Sc2ZrGeO7 (Cmc21)

This crystal was built from Sc2TiGeO7 (Cmc21; itself made from La2Ti2O7 by substitution) by replacing Ti by Zr.

PBE: plane-wave DFT (VASP), gave the structure
HSEsol: hybrid DFT (VASP), at the PBE geometry
SevenNet-l3i5+D3(BJ): machine-learned potential, relaxed for itself

Computing times, on virtual CPUs of a shared server
Method | k-points | One run
PBE (VASP) | 6×4×6 | 3.1 min on 8 CPUs
HSEsol (VASP) | 3×2×3 | 11 min on 16 CPUs
SevenNet-l3i5+D3(BJ) | n/a | 1.8 s on 1 CPU
One run is the wall time to compute the 22-atom cell from scratch, at fixed geometry with those k-points, plus any analysis of its bands, orbitals and charges, which differs between methods.

An atom moved by 1.0 Å as the cell relaxed, so its bonds may not be those that it was built with. A machine-learned potential finds that this structure, once disturbed, distorts and gains at least 130 meV per atom. In PBE, the conduction edge lies off the points of symmetry and was only roughly located, which at times puts the electron mass 10% or more off.

data_Sc2ZrGeO7
_symmetry_space_group_name_H-M 'Cmc21'
_symmetry_Int_Tables_number 36
_cell_length_a 3.527
_cell_length_b 28.929
_cell_length_c 5.268
_cell_angle_alpha 90
_cell_angle_beta 90
_cell_angle_gamma 90
loop_
_atom_site_label
_atom_site_fract_x
_atom_site_fract_y
_atom_site_fract_z
O1 0 0.2064 0.8869
O2 0 0.1089 0.0897
O3 0 0.6648 0.3089
O4 0 0.4613 0.1907
O5 0 0.0285 0.2372
O6 0 0.1013 0.5857
O7 0 0.2241 0.382
Sc1 0 0.2774 0.1009
Sc2 0 0.585 0.3945
Zr1 0 0.0443 0.8565
Ge1 0 0.1683 0.1627

Property | Method and value
Band gap (eV) | PBE gives 1.84, HSEsol gives 3.39
Formation energy (eV/atom) | PBE gives −2.798, SevenNet-l3i5+D3(BJ) gives −2.832
Volume per atom (Å³) | PBE gives 12.22, SevenNet-l3i5+D3(BJ) gives 11.93
Harmonic-mean electron mass (m_e) | PBE gives 2.406

In PBE the gap is nearly direct; the valence edge is mainly O p; the conduction edge is mainly Sc d. The force field rigid-ion Morse has no result, as it relaxes the crystal to another structure.

At 0 K, SevenNet-l3i5+D3(BJ) finds it unstable, with imaginary vibration at the zone centre (down to 86i cm⁻¹).